Relaxed structures: TiCrS2

Films of TiCrS2 with (10-10) faces were cut to different thicknesses. Each has the bulk's composition, and bare surfaces. The in-plane lattice was held at the bulk's, and all atoms relaxed.

TiCrS2 (P-3m1), spin-polarized, relaxed in PBE (GPAW):
{"group": "P-3m1", "cell": {"a": 3.39, "c": 5.952}, "sites": [["Cr", "1b", 0, 0, 0.5], ["S", "2d", "1/3", "2/3", 0.2584], ["Ti", "1a", 0, 0, 0]]}

The (10-10) surface of TiCrS2 (P-3m1), 5.9 Å film, spin-polarized, relaxed in PBE (GPAW):
8
Lattice="3.3902 0 0 0 5.952 0 0 0 17.8933" pbc="T T F"
S 0 1.495 6.442
Cr 1.695 2.953 7.426
Ti 1.695 0.174 7.693
S 0 4.426 8.241
S 1.695 1.526 9.652
Ti 0 5.778 10.2
Cr 0 2.999 10.468
S 1.695 4.457 11.451

The (10-10) surface of TiCrS2 (P-3m1), 8.8 Å film, spin-polarized, relaxed in PBE (GPAW):
12
Lattice="3.3902 0 0 0 5.952 0 0 0 20.8293" pbc="T T F"
S 0 1.482 6.448
Cr 1.695 2.955 7.452
Ti 1.695 0.151 7.674
S 0 4.429 8.347
S 1.695 1.559 9.523
Ti 0 0 10.415
Cr 0 2.976 10.415
S 1.695 4.393 11.306
S 0 1.523 12.483
Ti 1.695 5.801 13.155
Cr 1.695 2.997 13.377
S 0 4.47 14.381

The (10-10) surface of TiCrS2 (P-3m1), 11.7 Å film, spin-polarized, relaxed in PBE (GPAW):
16
Lattice="3.3902 0 0 0 5.952 0 0 0 23.7654" pbc="T T F"
S 0 1.484 6.407
Cr 1.695 2.951 7.417
Ti 1.695 0.145 7.641
S 0 4.418 8.309
S 1.695 1.581 9.483
Ti 0 5.95 10.287
Cr 0 3.024 10.434
S 1.695 4.462 11.391
S 0 1.49 12.374
Cr 1.695 2.928 13.332
Ti 1.695 0.002 13.479
S 0 4.371 14.283
S 1.695 1.534 15.456
Ti 0 5.807 16.125
Cr 0 3.001 16.348
S 1.695 4.468 17.358
